Relaxed structures: Pd6Ge2Si

In Pd6Ge2Si, one Ge atom in 6 (9-fold site) was replaced by Al or As. All runs used one cell of 27 atoms, in which the atoms and the lattice relaxed.

Pd6Ge2Si (P3), relaxed in PBEsol (Quantum ESPRESSO):
{"group": "P3", "cell": {"a": 6.595, "c": 3.473}, "sites": [["Ge", "1b", "1/3", "2/3", 0.0001], ["Ge", "1c", "2/3", "1/3", 0.5], ["Pd", "3d", 0.0492, 0.3059, 0.4999], ["Pd", "3d", 0.3995, 0.3375, 0], ["Si", "1a", 0, 0, 0.0003]]}

Al substituting for Ge (9-fold site) in Pd6Ge2Si (P3), 1 in 6, relaxed in PBEsol (Quantum ESPRESSO):
{"group": "R3", "cell": {"a": 11.41, "c": 10.428}, "sites": [["Al", "3a", 0, 0, 0.1659], ["Ge", "3a", 0, 0, 0.4981], ["Ge", "3a", 0, 0, 0.8354], ["Ge", "9b", 0.0002, 0.6664, 0.0016], ["Pd", "9b", 0.0691, 0.5207, 0.5004], ["Pd", "9b", 0.0694, 0.521, 0.1656], ["Pd", "9b", 0.0696, 0.521, 0.8334], ["Pd", "9b", 0.1785, 0.0912, 0.6667], ["Pd", "9b", 0.1791, 0.0917, 0.3326], ["Pd", "9b", 0.1799, 0.0922, 0], ["Si", "9b", 0.0002, 0.3334, 0.9998]]}

As substituting for Ge (9-fold site) in Pd6Ge2Si (P3), 1 in 6, relaxed in PBEsol (Quantum ESPRESSO):
{"group": "R3", "cell": {"a": 11.487, "c": 10.316}, "sites": [["As", "3a", 0, 0, 0.5001], ["Ge", "3a", 0, 0, 0.1648], ["Ge", "3a", 0, 0, 0.8351], ["Ge", "9b", 0.0003, 0.6668, 0.9999], ["Pd", "9b", 0.0702, 0.5225, 0.1662], ["Pd", "9b", 0.0703, 0.523, 0.8328], ["Pd", "9b", 0.0704, 0.5232, 0.501], ["Pd", "9b", 0.1808, 0.0919, 0.3326], ["Pd", "9b", 0.1811, 0.0921, 0.6674], ["Pd", "9b", 0.1817, 0.0926, 0], ["Si", "9b", 0, 0.3331, 0]]}
